EuNiF4 (Cmc21)

The starting structure is that of BaCoF4 (Cmc21), with Ba replaced by Eu, and Co replaced by Ni.

Method
VASP relaxed the atoms and the lattice in PBE+U, with PBE PAW potentials (F, Ni_pv, Eu), a 520 eV cutoff, Gaussian smearing of 0.05 eV, U = 6.2 eV on Ni d, U = 6 eV on Eu f and 4×3×3 k-points along the computed cell's own vectors. The spins are collinear and spin–orbit coupling is left out, so no moment has an orbital part. An atom's moment is the part within a sphere round it, so the atoms' moments needn't add up to the cell's. In a test, such moments on V to Ni lay typically 0.2 to 0.4 μB from measured ordered moments. In a test, a search of spin orders like the one below ended with antiparallel spins for three in four known antiferromagnets, and with parallel ones for seven in eight ferromagnets.

Computing times, on virtual CPUs of a shared server
Method | k-points | Work | Runs | Total CPU time
PBE+U (VASP) | 4×3×3 | 1 cell of 24 atoms, relaxed | 10 | 43 h
A total includes any relaxation, mostly from another method's geometry, and further runs for band edges, spin states, other properties or references, whose cells and meshes can differ.

The PBE+U formation energy is against the pure elements, each relaxed by the same method but with no U on Ni. It includes the fitted corrections of Wang et al. (2021) that the Materials Project uses: −0.462 eV for each F and −2.541 eV for each Ni. In a test on known compounds, such values lay typically 0.05 eV per atom from measured enthalpies, and over 0.18 in one case of ten. It doesn't show whether the crystal is stable against other compounds.

Results
Net spin moment of the 24-atom cell: PBE+U gives 0.00 μB
Formation energy: PBE+U gives −3.229 eV/atom
Volume: PBE+U gives 14.05 Å³ per atom

In PBE+U the state given has antiparallel spins that cancel, and a gap at the computed k-points. Its spins started with sizes of 3 μB on Ni and 7 μB on Eu. The cell was doubled to hold this order. The crystal was first relaxed from a start with parallel spins, and two other patterns of signs were then tried at that geometry. The lower lay 10 meV per atom of Eu or Ni below the first state, so it was relaxed in its turn and is the one given. The first had parallel spins, with a net moment of 36.00 μB for this cell. An order that wasn't tried may lie lower. The relaxation kept the symmetry of the atoms and their starting spins. Any distortions of under 0.02 Å were then averaged out.

Structure
The crystal is orthorhombic (Cmc21). Its 24-atom cell in POSCAR format:
EuNiF4
1.0
0 0 5.6944
2.0178 -7.3351 0
8.0711 0 0
F Ni Eu
16 4 4
Direct
0.479 0.1714 0.4571
0.979 0.8286 0.0429
0.161 0.0689 0.2328
0.661 0.9311 0.2672
0.8058 0.5936 0.3516
0.3058 0.4064 0.1484
0.2879 0.6771 0.3307
0.7879 0.3229 0.1693
0.479 0.1714 0.9571
0.979 0.8286 0.5429
0.161 0.0689 0.7328
0.661 0.9311 0.7672
0.8058 0.5936 0.8516
0.3058 0.4064 0.6484
0.2879 0.6771 0.8307
0.7879 0.3229 0.6693
0.4971 0.1717 0.2071
0.9971 0.8283 0.2929
0.4971 0.1717 0.7071
0.9971 0.8283 0.7929
0.0515 0.3119 0.422
0.5515 0.6881 0.078
0.0515 0.3119 0.922
0.5515 0.6881 0.578

Spin moments in μB, in the same order of atoms:
PBE+U: 0.00 0.00 0.00 0.00 −0.03 0.03 −0.03 0.03 0.00 0.00 0.00 0.00 0.03 −0.03 0.03 −0.03 1.83 −1.83 −1.83 1.83 6.74 −6.74 −6.74 6.74